Be2ZnCdTe4 (Pc)

This crystal was built from BeZnSe2 (Pna21) by replacing 50% of the Zn by Cd in an ordered pattern, then replacing Se by Te.

Method
Our DFT code relaxed the cell in HSE06, with our DFT code's soft PAW datasets, plane waves to 420 eV, Gaussian smearing of 0.02 eV, and energies, forces and stresses corrected to twice the k-points along each axis by r2SCAN's change. A copy was also relaxed with r2SCAN (our DFT code) and the machine-learned potential SevenNet-0.

Computing times, on virtual CPUs of a shared Intel Xeon server
Method | k-points | One run
HSE06 (our DFT code) | 3×2×3 | 2.2 min on 2 CPUs
r2SCAN (our DFT code) | 4×3×4 | 2 min on 2 CPUs
SCAN (VASP) | 4×3×4 | not given
TASK (GPAW) | 4×3×4 | not given
HSEsol (our DFT code) | 3×2×3 | 2.1 min on 2 CPUs
SevenNet-0 | n/a | under 1 s on 1 CPU
One run is the wall time to compute the 16-atom cell from scratch, at fixed geometry with those k-points, plus any analysis of its bands, orbitals and charges, which differs between methods. Semilocal runs correct the energies, forces and stresses of HSE06 (our DFT code) and HSEsol (our DFT code) for a coarse k-mesh, and a single run's time leaves them out.

Spin-orbit coupling is left out of the properties listed below, though the crystal holds Te. The HSE06 k-mesh is coarse, which can put its gap about 0.05 eV off.

Structure
data_Be2ZnCdTe4
_symmetry_space_group_name_H-M 'Pc'
_symmetry_Int_Tables_number 7
_cell_length_a 6.947
_cell_length_b 7.263
_cell_length_c 10.952
_cell_angle_alpha 90
_cell_angle_beta 129.33
_cell_angle_gamma 90
loop_
_atom_site_label
_atom_site_fract_x
_atom_site_fract_y
_atom_site_fract_z
Be1 0.3758 0.6779 0.3743
Be2 0.1279 0.1708 0.1262
Cd1 0.8742 0.3372 0.3761
Zn1 0.624 0.1623 0.6234
Te1 0.0362 0.6973 0.3884
Te2 0.7501 0.1739 0.1019
Te3 0.4556 0.3509 0.3616
Te4 0.266 0.1468 0.648

Properties
Property | HSE06 | r2SCAN | SevenNet-0
Band gap (eV) | 2.75 | 2.35 | n/a
Formation energy (eV/atom) | −0.530 | −0.494 | −0.420
Volume per atom (Å³) | 26.71 | 26.80 | 27.42
Bulk modulus (GPa) | n/a | n/a | 47
Harmonic-mean hole mass (m_e) | n/a | 0.35 | n/a
Shear modulus (GPa) | n/a | n/a | 15

In HSE06 the gap is direct.

Stability
At 0 K, HSE06 finds no imaginary vibration at the zone centre.